Crystal record: Tm2CoGa3 (P63/mmc)

The starting structure is that of Lu2CoAl3 (P63/mmc), with Lu replaced by Tm, and Al replaced by Ga.

VASP relaxed the atoms and the lattice in PBE, with PBE PAW potentials (Co, Ga_d, Tm_3), a 520 eV cutoff, Gaussian smearing of 0.1 eV and 6×6×3 k-points along the computed cell's own vectors. The spins are collinear and spin–orbit coupling is left out, so no moment has an orbital part. An atom's moment is the part within a sphere round it, so the atoms' moments needn't add up to the cell's. In a test, a search of spin orders like the one below ended with antiparallel spins for three in four known antiferromagnets, and with parallel ones for seven in eight ferromagnets.

Computing times, on virtual CPUs of a shared server
Method | k-points | Work | Runs | Total CPU time
PBE (VASP) | 6×6×3 | 1 cell of 12 atoms, relaxed | 7 | 9.6 h
A total includes any relaxation, mostly from another method's geometry, and further runs for band edges, spin states, other properties or references, whose cells and meshes can differ.

The 4f electrons of Tm are frozen in the core, as in Tm³⁺, so no computed moment includes theirs. By Hund's rules the free ion has 7 μB, from spin and orbit together, and a crystal's field can lower that. The PBE formation energy is against the pure elements, each relaxed by the same method, and has no fitted corrections. In a test on known compounds, such values lay typically 0.05 eV per atom from measured enthalpies, and over 0.18 in one case of ten. It doesn't show whether the crystal is stable against other compounds.

Property | Method and value
Net spin moment of the 12-atom cell, without the 4f electrons of Tm | PBE gives 0.64 μB
Formation energy | PBE gives −0.528 eV/atom
Volume | PBE gives 17.85 Å³ per atom

In PBE the state given has parallel spins, and no gap or one of under 0.1 eV. Its spins started with sizes of 2.5 μB on Co. The crystal was first relaxed from a start with parallel spins, and two other patterns of signs were then tried at that geometry. The first state is the one given. The nearest other had no atom with a moment of 0.1 μB or more, with a net moment of 0.00 μB for this cell, and lay 1 meV per atom of Co above it. So small a difference leaves the true order open. The relaxation kept the symmetry of the atoms and their starting spins. Any distortions of under 0.02 Å were then averaged out.

The crystal is hexagonal, P63/mmc (No. 194), with a = 5.434 Å, c = 8.375 Å. These and the sites are of the conventional cell, and the computed one has 12 atoms.

Element | Site | Position | Spin moment in PBE, without the 4f electrons of Tm (μB)
Co | 2a | 0, 0, 0 | 0.32
Ga | 6h | 0.3260, 0.1630, 1/4 | 0.00
Tm | 4f | 1/3, 2/3, 0.0530 | 0.01